Relaxed structures: Ba2AgZn4Al3

In Ba2AgZn4Al3, one Ag atom in 4 was replaced by Li, Cd or Pb. All runs used one cell of 40 atoms, in which the atoms and the lattice relaxed.

Ba2AgZn4Al3 (P-4m2), relaxed in r2SCAN+rVV10:
{"group": "P-4m2", "cell": {"a": 4.616, "c": 10.52}, "sites": [["Ag", "1a", 0, 0, 0], ["Al", "1b", 0.5, 0.5, 0], ["Al", "2g", 0, 0.5, 0.6241], ["Ba", "2g", 0, 0.5, 0.2524], ["Zn", "1c", 0.5, 0.5, 0.5], ["Zn", "1d", 0, 0, 0.5], ["Zn", "2g", 0, 0.5, 0.8766]]}

Ba2AgZn4Al3 (P-4m2), relaxed in HSE06:
{"group": "P-4m2", "cell": {"a": 4.672, "c": 10.663}, "sites": [["Ag", "1a", 0, 0, 0], ["Al", "1b", 0.5, 0.5, 0], ["Al", "2g", 0, 0.5, 0.6259], ["Ba", "2g", 0, 0.5, 0.2531], ["Zn", "1c", 0.5, 0.5, 0.5], ["Zn", "1d", 0, 0, 0.5], ["Zn", "2g", 0, 0.5, 0.8769]]}

Li substituting for Ag in Ba2AgZn4Al3 (P-4m2), 1 in 4, relaxed in r2SCAN:
{"group": "I-4m2", "cell": {"a": 9.303, "c": 21.069}, "sites": [["Ag", "2b", 0, 0, 0.5], ["Ag", "4f", 0, 0.5, 0.0001], ["Al", "8g", 0.2474, 0.2474, 0], ["Al", "8i", 0, 0.2495, 0.8118], ["Al", "8i", 0, 0.2501, 0.312], ["Ba", "8i", 0, 0.2489, 0.6267], ["Ba", "8i", 0, 0.251, 0.1269], ["Li", "2a", 0, 0, 0], ["Zn", "2c", 0, 0.5, 0.25], ["Zn", "2d", 0, 0.5, 0.75], ["Zn", "4e", 0, 0, 0.2497], ["Zn", "8h", 0.2497, 0.2503, 0.25], ["Zn", "8i", 0, 0.25, 0.4395], ["Zn", "8i", 0, 0.2519, 0.9381]]}

Li substituting for Ag in Ba2AgZn4Al3 (P-4m2), 1 in 4, relaxed in PBEsol:
{"group": "I-4m2", "cell": {"a": 9.219, "c": 20.687}, "sites": [["Ag", "2b", 0, 0, 0.5], ["Ag", "4f", 0, 0.5, 0.0003], ["Al", "8g", 0.2486, 0.2486, 0], ["Al", "8i", 0, 0.2492, 0.8124], ["Al", "8i", 0, 0.25, 0.3125], ["Ba", "8i", 0, 0.2493, 0.6266], ["Ba", "8i", 0, 0.2512, 0.1266], ["Li", "2a", 0, 0, 0], ["Zn", "2c", 0, 0.5, 0.25], ["Zn", "2d", 0, 0.5, 0.75], ["Zn", "4e", 0, 0, 0.2497], ["Zn", "8h", 0.2497, 0.2503, 0.25], ["Zn", "8i", 0, 0.2496, 0.4387], ["Zn", "8i", 0, 0.2516, 0.938]]}

Li substituting for Ag in Ba2AgZn4Al3 (P-4m2), 1 in 4, relaxed in r2SCAN+rVV10:
{"group": "I-4m2", "cell": {"a": 9.256, "c": 20.975}, "sites": [["Ag", "2b", 0, 0, 0.5], ["Ag", "4f", 0, 0.5, 0.0001], ["Al", "8g", 0.2477, 0.2477, 0], ["Al", "8i", 0, 0.2495, 0.8121], ["Al", "8i", 0, 0.2501, 0.3123], ["Ba", "8i", 0, 0.249, 0.6264], ["Ba", "8i", 0, 0.251, 0.1266], ["Li", "2a", 0, 0, 0], ["Zn", "2c", 0, 0.5, 0.25], ["Zn", "2d", 0, 0.5, 0.75], ["Zn", "4e", 0, 0, 0.2497], ["Zn", "8h", 0.2497, 0.2503, 0.25], ["Zn", "8i", 0, 0.2499, 0.4393], ["Zn", "8i", 0, 0.2518, 0.9381]]}

Li substituting for Ag in Ba2AgZn4Al3 (P-4m2), 1 in 4, relaxed in HSE06:
{"group": "I-4m2", "cell": {"a": 9.358, "c": 21.272}, "sites": [["Ag", "2b", 0, 0, 0.5], ["Ag", "4f", 0, 0.5, 0.0001], ["Al", "8g", 0.2479, 0.2479, 0], ["Al", "8i", 0, 0.2493, 0.8131], ["Al", "8i", 0, 0.2501, 0.3133], ["Ba", "8i", 0, 0.2492, 0.6267], ["Ba", "8i", 0, 0.2511, 0.1269], ["Li", "2a", 0, 0, 0], ["Zn", "2c", 0, 0.5, 0.25], ["Zn", "2d", 0, 0.5, 0.75], ["Zn", "4e", 0, 0, 0.2497], ["Zn", "8h", 0.2497, 0.2503, 0.25], ["Zn", "8i", 0, 0.2499, 0.4393], ["Zn", "8i", 0, 0.2507, 0.9385]]}

Cd substituting for Ag in Ba2AgZn4Al3 (P-4m2), 1 in 4, relaxed in r2SCAN:
{"group": "I-4m2", "cell": {"a": 9.284, "c": 21.216}, "sites": [["Ag", "2b", 0, 0, 0.5], ["Ag", "4f", 0, 0.5, 0.5009], ["Al", "8g", 0.25, 0.25, 0], ["Al", "8i", 0, 0.2498, 0.3116], ["Al", "8i", 0, 0.25, 0.8112], ["Ba", "8i", 0, 0.2491, 0.6264], ["Ba", "8i", 0, 0.2522, 0.1273], ["Cd", "2a", 0, 0, 0], ["Zn", "2c", 0, 0.5, 0.25], ["Zn", "2d", 0, 0.5, 0.75], ["Zn", "4e", 0, 0, 0.2502], ["Zn", "8h", 0.2499, 0.2501, 0.25], ["Zn", "8i", 0, 0.2505, 0.4385], ["Zn", "8i", 0, 0.2531, 0.9362]]}

Cd substituting for Ag in Ba2AgZn4Al3 (P-4m2), 1 in 4, relaxed in PBEsol:
{"group": "I-4m2", "cell": {"a": 9.195, "c": 20.858}, "sites": [["Ag", "2b", 0, 0, 0.5], ["Ag", "4f", 0, 0.5, 0.5005], ["Al", "8g", 0.2495, 0.2495, 0.5], ["Al", "8i", 0, 0.2496, 0.3122], ["Al", "8i", 0, 0.2498, 0.8119], ["Ba", "8i", 0, 0.2494, 0.6264], ["Ba", "8i", 0, 0.2523, 0.127], ["Cd", "2a", 0, 0, 0], ["Zn", "2c", 0, 0.5, 0.25], ["Zn", "2d", 0, 0.5, 0.75], ["Zn", "4e", 0, 0, 0.2501], ["Zn", "8h", 0.2498, 0.2502, 0.25], ["Zn", "8i", 0, 0.2501, 0.4378], ["Zn", "8i", 0, 0.2533, 0.936]]}

Cd substituting for Ag in Ba2AgZn4Al3 (P-4m2), 1 in 4, relaxed in r2SCAN+rVV10:
{"group": "I-4m2", "cell": {"a": 9.232, "c": 21.136}, "sites": [["Ag", "2b", 0, 0, 0.5], ["Ag", "4f", 0, 0.5, 0.5008], ["Al", "8g", 0.2497, 0.2497, 0.5], ["Al", "8i", 0, 0.2497, 0.3118], ["Al", "8i", 0, 0.25, 0.8115], ["Ba", "8i", 0, 0.2492, 0.6263], ["Ba", "8i", 0, 0.2522, 0.127], ["Cd", "2a", 0, 0, 0], ["Zn", "2c", 0, 0.5, 0.25], ["Zn", "2d", 0, 0.5, 0.75], ["Zn", "4e", 0, 0, 0.2501], ["Zn", "8h", 0.2499, 0.2501, 0.25], ["Zn", "8i", 0, 0.2503, 0.4382], ["Zn", "8i", 0, 0.2531, 0.9362]]}

Cd substituting for Ag in Ba2AgZn4Al3 (P-4m2), 1 in 4, relaxed in HSE06:
{"group": "I-4m2", "cell": {"a": 9.347, "c": 21.398}, "sites": [["Ag", "2b", 0, 0, 0.5], ["Ag", "4f", 0, 0.5, 0.5008], ["Al", "8g", 0.2496, 0.2496, 0], ["Al", "8i", 0, 0.2498, 0.3128], ["Al", "8i", 0, 0.2499, 0.8122], ["Ba", "8i", 0, 0.2492, 0.6266], ["Ba", "8i", 0, 0.252, 0.1276], ["Cd", "2a", 0, 0, 0], ["Zn", "2c", 0, 0.5, 0.25], ["Zn", "2d", 0, 0.5, 0.75], ["Zn", "4e", 0, 0, 0.2504], ["Zn", "8h", 0.2498, 0.2502, 0.25], ["Zn", "8i", 0, 0.2504, 0.4383], ["Zn", "8i", 0, 0.2531, 0.936]]}

Pb substituting for Ag in Ba2AgZn4Al3 (P-4m2), 1 in 4, relaxed in r2SCAN:
{"group": "I-4m2", "cell": {"a": 9.23, "c": 21.587}, "sites": [["Ag", "2b", 0, 0, 0.5], ["Ag", "4f", 0, 0.5, 0.501], ["Al", "8g", 0.2455, 0.2455, 0.5], ["Al", "8i", 0, 0.2493, 0.3114], ["Al", "8i", 0, 0.2525, 0.8106], ["Ba", "8i", 0, 0.2495, 0.6271], ["Ba", "8i", 0, 0.2506, 0.127], ["Pb", "2a", 0, 0, 0], ["Zn", "2c", 0, 0.5, 0.25], ["Zn", "2d", 0, 0.5, 0.75], ["Zn", "4e", 0, 0, 0.2505], ["Zn", "8h", 0.2498, 0.2502, 0.25], ["Zn", "8i", 0, 0.2505, 0.4365], ["Zn", "8i", 0, 0.2558, 0.9333]]}

Pb substituting for Ag in Ba2AgZn4Al3 (P-4m2), 1 in 4, relaxed in PBEsol:
{"group": "I-4m2", "cell": {"a": 9.134, "c": 21.284}, "sites": [["Ag", "2b", 0, 0, 0.5], ["Ag", "4f", 0, 0.5, 0.5004], ["Al", "8g", 0.2456, 0.2456, 0.5], ["Al", "8i", 0, 0.2492, 0.3119], ["Al", "8i", 0, 0.252, 0.8111], ["Ba", "8i", 0, 0.2496, 0.627], ["Ba", "8i", 0, 0.251, 0.1271], ["Pb", "2a", 0, 0, 0], ["Zn", "2c", 0, 0.5, 0.25], ["Zn", "2d", 0, 0.5, 0.75], ["Zn", "4e", 0, 0, 0.2503], ["Zn", "8h", 0.2498, 0.2502, 0.25], ["Zn", "8i", 0, 0.2504, 0.4356], ["Zn", "8i", 0, 0.2569, 0.933]]}

Pb substituting for Ag in Ba2AgZn4Al3 (P-4m2), 1 in 4, relaxed in r2SCAN+rVV10:
{"group": "I-4m2", "cell": {"a": 9.177, "c": 21.509}, "sites": [["Ag", "2b", 0, 0, 0.5], ["Ag", "4f", 0, 0.5, 0.5008], ["Al", "8g", 0.2454, 0.2454, 0.5], ["Al", "8i", 0, 0.2493, 0.3116], ["Al", "8i", 0, 0.2523, 0.8109], ["Ba", "8i", 0, 0.2495, 0.6269], ["Ba", "8i", 0, 0.2507, 0.1268], ["Pb", "2a", 0, 0, 0], ["Zn", "2c", 0, 0.5, 0.25], ["Zn", "2d", 0, 0.5, 0.75], ["Zn", "4e", 0, 0, 0.2504], ["Zn", "8h", 0.2497, 0.2503, 0.25], ["Zn", "8i", 0, 0.2505, 0.4362], ["Zn", "8i", 0, 0.2558, 0.9333]]}

Pb substituting for Ag in Ba2AgZn4Al3 (P-4m2), 1 in 4, relaxed in HSE06:
{"group": "I-4m2", "cell": {"a": 9.27, "c": 21.846}, "sites": [["Ag", "2b", 0, 0, 0.5], ["Ag", "4f", 0, 0.5, 0.5011], ["Al", "8g", 0.2459, 0.2459, 0.5], ["Al", "8i", 0, 0.2494, 0.3127], ["Al", "8i", 0, 0.2529, 0.8115], ["Ba", "8i", 0, 0.2498, 0.1269], ["Ba", "8i", 0, 0.2499, 0.6271], ["Pb", "2a", 0, 0, 0], ["Zn", "2c", 0, 0.5, 0.25], ["Zn", "2d", 0, 0.5, 0.75], ["Zn", "4e", 0, 0, 0.2508], ["Zn", "8h", 0.2496, 0.2504, 0.25], ["Zn", "8i", 0, 0.2503, 0.436], ["Zn", "8i", 0, 0.2543, 0.933]]}
